BaMgTi2O6 (R3m)

This crystal was built from BaTiO3 (R3m) by replacing 50% of the Ba by Sr in an ordered pattern, then replacing Sr by Mg.

How was it computed?
Quantum ESPRESSO relaxed the cell in PBEsol, with PseudoDojo 0.4.1 norm-conserving PBEsol pseudopotentials, cutoffs of 80 Ry for the orbitals and 320 Ry for the density, and Gaussian smearing of 0.02 eV. That geometry also served for the hybrid r2SCAN0 (VASP).

Computing times, on virtual CPUs of a shared Intel Xeon (Granite Rapids) server
Method | k-points | One run
PBEsol (Quantum ESPRESSO) | 5×5×5 | 2.2 min on 4 CPUs
r2SCAN (our DFT code) | 5×5×5 | not given
r2SCAN0 (VASP) | 3×3×3 | not given
One run is the wall time to compute the 10-atom cell from scratch, at fixed geometry with those k-points, plus any analysis of its bands, orbitals and charges, which differs between methods.

A machine-learned potential finds that this structure, once disturbed, distorts and gains at least 104 meV per atom. In PBEsol, the conduction edge lies off the points of symmetry and was only roughly located, which at times puts the electron mass 10% or more off.

Where are the atoms?
The crystal is trigonal (R3m). Its primitive cell in fractional coordinates:
a, b, c = 5.641, 5.641, 5.641 Å; α, β, γ = 58.58°, 58.58°, 58.58°
O 0.489 0.489 0.9909
O 0.9862 0.9862 0.4701
O 0.9909 0.489 0.489
O 0.4701 0.9862 0.9862
O 0.489 0.9909 0.489
O 0.9862 0.4701 0.9862
Ti 0.2579 0.2579 0.2579
Ti 0.7488 0.7488 0.7488
Mg 0.0524 0.0524 0.0524
Ba 0.5006 0.5006 0.5006

What does the calculation predict?
Property | Method and value
Band gap (eV) | PBEsol gives 2.55, r2SCAN0 gives 5.09
Formation energy (eV/atom) | PBEsol gives −2.965
Volume per atom (Å³) | PBEsol gives 12.28
Harmonic-mean electron mass (m_e) | PBEsol gives 1.461

In PBEsol the gap is nearly direct. Local-orbital PBE in the program CP2K disagrees on the harmonic-mean electron mass, giving 0.620 m_e. PBE in our DFT code disagrees on the harmonic-mean electron mass, giving 2.194 m_e.

What is known of its stability?
At 0 K, PBEsol in our DFT code finds it unstable, with imaginary vibration at the zone centre (down to 171i cm⁻¹).